Relaxed structures: Ti6Co7Al16

In Ti6Co7Al16, one Co atom in 7 (site 1 of 2) was replaced by Mn or Zn. All runs used one cell of 29 atoms, in which the atoms and the lattice relaxed.

Ti6Co7Al16 (Fm-3m), relaxed in HSE06:
{"group": "Fm-3m", "cell": {"a": 11.652}, "sites": [["Al", "32f", 0.1187, 0.1187, 0.1187], ["Al", "32f", 0.1607, 0.1607, 0.3393], ["Co", "4a", 0, 0, 0], ["Co", "24d", 0, 0.25, 0.25], ["Ti", "24e", 0, 0, 0.3173]]}

Mn substituting for Co (site 1 of 2) in Ti6Co7Al16 (Fm-3m), 1 in 7, spin-polarized, relaxed in PBEsol:
{"group": "Fm-3m", "cell": {"a": 11.692}, "sites": [["Al", "32f", 0.1195, 0.1195, 0.1195], ["Al", "32f", 0.1602, 0.1602, 0.3398], ["Co", "24d", 0, 0.25, 0.25], ["Mn", "4a", 0, 0, 0], ["Ti", "24e", 0, 0, 0.312]]}

Mn substituting for Co (site 1 of 2) in Ti6Co7Al16 (Fm-3m), 1 in 7, spin-polarized, relaxed in r2SCAN (doubtful):
{"group": "Fm-3m", "cell": {"a": 11.739}, "sites": [["Al", "32f", 0.1206, 0.1206, 0.1206], ["Al", "32f", 0.1613, 0.1613, 0.3387], ["Co", "24d", 0, 0.25, 0.25], ["Mn", "4a", 0, 0, 0], ["Ti", "24e", 0, 0, 0.3121]]}

Zn substituting for Co (site 1 of 2) in Ti6Co7Al16 (Fm-3m), 1 in 7, relaxed in PBEsol:
{"group": "Fm-3m", "cell": {"a": 11.743}, "sites": [["Al", "32f", 0.1233, 0.1233, 0.1233], ["Al", "32f", 0.1589, 0.1589, 0.3411], ["Co", "24d", 0, 0.25, 0.25], ["Ti", "24e", 0, 0, 0.318], ["Zn", "4a", 0, 0, 0]]}

Zn substituting for Co (site 1 of 2) in Ti6Co7Al16 (Fm-3m), 1 in 7, relaxed in r2SCAN:
{"group": "Fm-3m", "cell": {"a": 11.765}, "sites": [["Al", "32f", 0.1233, 0.1233, 0.1233], ["Al", "32f", 0.1597, 0.1597, 0.3403], ["Co", "24d", 0, 0.25, 0.25], ["Ti", "24e", 0, 0, 0.3172], ["Zn", "4a", 0, 0, 0]]}

Zn substituting for Co (site 1 of 2) in Ti6Co7Al16 (Fm-3m), 1 in 7, relaxed in HSE06:
{"group": "Fm-3m", "cell": {"a": 11.748}, "sites": [["Al", "32f", 0.1241, 0.1241, 0.1241], ["Al", "32f", 0.1588, 0.1588, 0.3412], ["Co", "24d", 0, 0.25, 0.25], ["Ti", "24e", 0, 0, 0.3216], ["Zn", "4a", 0, 0, 0]]}
